Relaxed structures: BAsO4

One point defect at a time was put into BAsO4: B vacancy; O vacancy; As vacancy. The perfect cell has 30 atoms. Its lattice was held, and the atoms relaxed.

A neutral B vacancy in BAsO4 (I-4), 30-atom cell, spin-polarized, relaxed in PBEsol (Quantum ESPRESSO):
{"group": "I-4", "cell": {"a": 10.113, "c": 6.809}, "sites": [["As", "2a", 0, 0, 0], ["As", "8g", 0.0946, 0.3053, 0.5001], ["B", "8g", 0.1054, 0.8011, 0.7518], ["O", "8g", 0.0055, 0.1443, 0.8667], ["O", "8g", 0.0398, 0.6064, 0.1073], ["O", "8g", 0.0506, 0.6938, 0.6311], ["O", "8g", 0.0872, 0.1648, 0.3561], ["O", "8g", 0.212, 0.7413, 0.87]]}

A neutral O vacancy in BAsO4 (I-4), 30-atom cell, relaxed in PBEsol (Quantum ESPRESSO):
29
Lattice="0 0 -6.8089 -6.7837 -2.2612 -3.4045 -2.2612 6.7837 -3.4045" pbc="T T T"
B -6.799 4.493 -11.904
O -7.553 0.996 -11.103
O -6.056 3.499 -11.103
As -6.792 -2.199 -10.168
As -6.715 2.188 -10.215
O -5.484 1.452 -9.297
O -3.499 2.946 -9.292
O -7.864 2.898 -9.077
B -4.433 2.21 -8.535
O -5.263 -1.295 -7.708
O -3.756 1.207 -7.699
O -5.25 3.164 -7.684
O -3.804 5.774 -7.74
As -4.574 4.506 -6.886
As -4.543 -0.015 -6.791
O -3.165 3.929 -6.003
O -3.294 -0.75 -5.868
O -5.849 0.713 -5.934
O -1.296 0.761 -5.886
O -7.814 3.764 -5.89
O -5.789 5.209 -5.897
B -2.379 4.864 -5.342
B -6.851 -0.049 -5.132
B -2.326 0.038 -5.059
O -6.038 -0.979 -4.289
O -2.993 0.986 -4.252
O -2.992 5.569 -4.326
As -2.161 2.419 -3.554
O -1.066 1.5 -2.428

A neutral As vacancy in BAsO4 (I-4), 30-atom cell, spin-polarized, relaxed in PBEsol (Quantum ESPRESSO):
{"group": "I-4", "cell": {"a": 10.113, "c": 6.809}, "sites": [["As", "8g", 0.1273, 0.3044, 0.5207], ["B", "2c", 0, 0.5, 0.25], ["B", "8g", 0.0758, 0.8279, 0.742], ["O", "8g", 0.0076, 0.2914, 0.7024], ["O", "8g", 0.024, 0.065, 0.7969], ["O", "8g", 0.0616, 0.606, 0.1323], ["O", "8g", 0.122, 0.1475, 0.4266], ["O", "8g", 0.1706, 0.7867, 0.8952]]}
